Computed properties of ScAl2Ga3As6 (P31m)

ScAl2Ga3As6 was derived from InGaN2 (P3m1; itself made from GaN by substitution) by replacing N by P, then replacing In by Al, then replacing P by As, then replacing 33.3% of the Al by Sc in an ordered pattern.

The DFT code relaxed the cell in PBEsol, with the DFT code's soft PAW datasets, plane waves to 420 eV, Gaussian smearing of 0.02 eV. That geometry also served for the hybrid r2SCANh. A copy was also relaxed with the machine-learned potential PET-MAD-S 1.6.

Computing times, on virtual CPUs of a shared Intel Xeon (Granite Rapids) server
Method | k-points | One run
PBEsol | 4×4×4 | 86 s on 1 CPU
r2SCAN | 4×4×4 | 59 s on 1 CPU
r2SCANh | 2×2×2 | 5.7 min on 1 CPU
PET-MAD-S 1.6 | n/a | under 1 s on 1 CPU
One run is the wall time to compute the 12-atom cell from scratch, at fixed geometry with those k-points, plus any analysis of its bands, orbitals and charges, which differs between methods.

Band gap (eV): PBEsol gives 0.80, r2SCANh gives 1.76
Formation energy (eV/atom): PBEsol gives −0.399, PET-MAD-S 1.6 gives −0.560
Volume per atom (Å³): PBEsol gives 23.64, PET-MAD-S 1.6 gives 23.90
Bulk modulus (GPa): PBEsol gives 67, PET-MAD-S 1.6 gives 65
Harmonic-mean electron mass (m_e): PBEsol gives 0.079
Harmonic-mean hole mass (m_e): PBEsol gives 0.27

In PBEsol the gap is direct in this ordered cell; the valence edge is mainly As p; the conduction edge is mainly Ga s and As s. The tight-binding model GFN1-xTB disagrees on the volume per atom, giving 21.89 Å³.

At 0 K, PBEsol finds no imaginary vibration at the zone centre. Its PBEsol energy of mixing from AlGaAs2 and ScGaAs2 in the P3m1 structure is +9 meV/atom.

The crystal is trigonal, P31m (No. 157), with a = 7.036 Å, c = 6.618 Å. Its sites are As 1a (0, 0, 0.890), 2b (1/3, 2/3, 0.873), 3c (0, 0.6481, 0.372); Ga 3c (0, 0.6614, 0.002); Sc 1a (0, 0, 0.493); Al 2b (1/3, 2/3, 0.499). Sc has 4 As at 2.60 to 2.63 Å; Al has 4 As at 2.43 to 2.47 Å; Ga has 4 As at 2.46 to 2.49 Å.